Crystal record: In2SeMoO8 (Cmmm)

This crystal was built from In2TeMoO8 (Cmmm) by replacing Te by Se.

We optimised the atoms and lattice with plane-wave r2SCAN in our DFT code, keeping the symmetry. For comparison we relaxed it with the hybrid HSE06 (our DFT code) and PBEsol (our DFT code).

Computing times, on virtual CPUs of a shared Intel Xeon server
Method | k-points | One run
r2SCAN (our DFT code) | 5×5×4 | 1.9 min on 1 CPU
r2SCAN (VASP) | 5×5×4 | not given
PBEsol (our DFT code) | 5×5×4 | 82 s on 1 CPU
r2SCAN+D3(BJ) (our DFT code) | 5×5×4 | 82 s on 1 CPU
HSE06 (our DFT code) | 4×4×3 | 3.1 min on 1 CPU
HISS (our DFT code) | 4×4×3 | 3 min on 1 CPU
PBEsol+DMFT (w2dynamics) | 8×8×6 | not given
One run is the wall time to compute the 12-atom cell from scratch, at fixed geometry with those k-points, plus any analysis of its bands, orbitals and charges, which differs between methods. Semilocal runs correct the energies, forces and stresses of HSE06 (our DFT code) and HISS (our DFT code) for a coarse k-mesh, and a single run's time leaves them out. DMFT's k-points and times are for primitive cells, which can have fewer atoms, and one run covers its bands and all the iterations of its loop.

A machine-learned potential finds that this structure, once disturbed, distorts and gains at least 78 meV per atom.

The crystal is orthorhombic (Cmmm). Its primitive cell in fractional coordinates:
a, b, c = 4.793, 4.793, 6.302 Å; α, β, γ = 90°, 90°, 92.37°
O 0.2128 0.2128 0
O 0.7872 0.7872 0
O 0.2128 0.2128 0.5
O 0.7872 0.7872 0.5
O 0.6805 0.3195 0.2369
O 0.3195 0.6805 0.7631
O 0.3195 0.6805 0.2369
O 0.6805 0.3195 0.7631
Mo 0.5 0.5 0
In 0 0 0.2516
In 0 0 0.7484
Se 0.5 0.5 0.5

Property | Method and value
Formation energy (eV/atom) | r2SCAN gives −1.500, HSE06 gives −1.293, PBEsol gives −1.432
Volume per atom (Å³) | r2SCAN gives 12.05, HSE06 gives 11.89, PBEsol gives 12.06
Bulk modulus (GPa) | PBEsol gives 157
Shear modulus (GPa) | PBEsol gives 72
Debye temperature from elasticity (K) | PBEsol gives 497
Highest TO phonon at Γ (cm⁻¹) | r2SCAN gives 798, PBEsol gives 781

It has no band gap in r2SCAN. It has none in HSE06 either. The hybrid HISS in our DFT code disagrees on the band gap, giving 2.71 eV. Dynamical mean-field theory (PBEsol+DMFT in w2dynamics; U = 3.7 eV and J = 0.53 eV on Mo d; a static U of 8 eV on O p and 3 eV on Se p) describes the paramagnet at 600 K. Such results depend on U and J, and some true Mott insulators stay metals. The paramagnet is a Fermi liquid. It has a mass enhancement of 1.1 and no large unscreened d moment.

At 0 K, r2SCAN finds it unstable, with imaginary vibration at the zone centre (down to 546i cm⁻¹).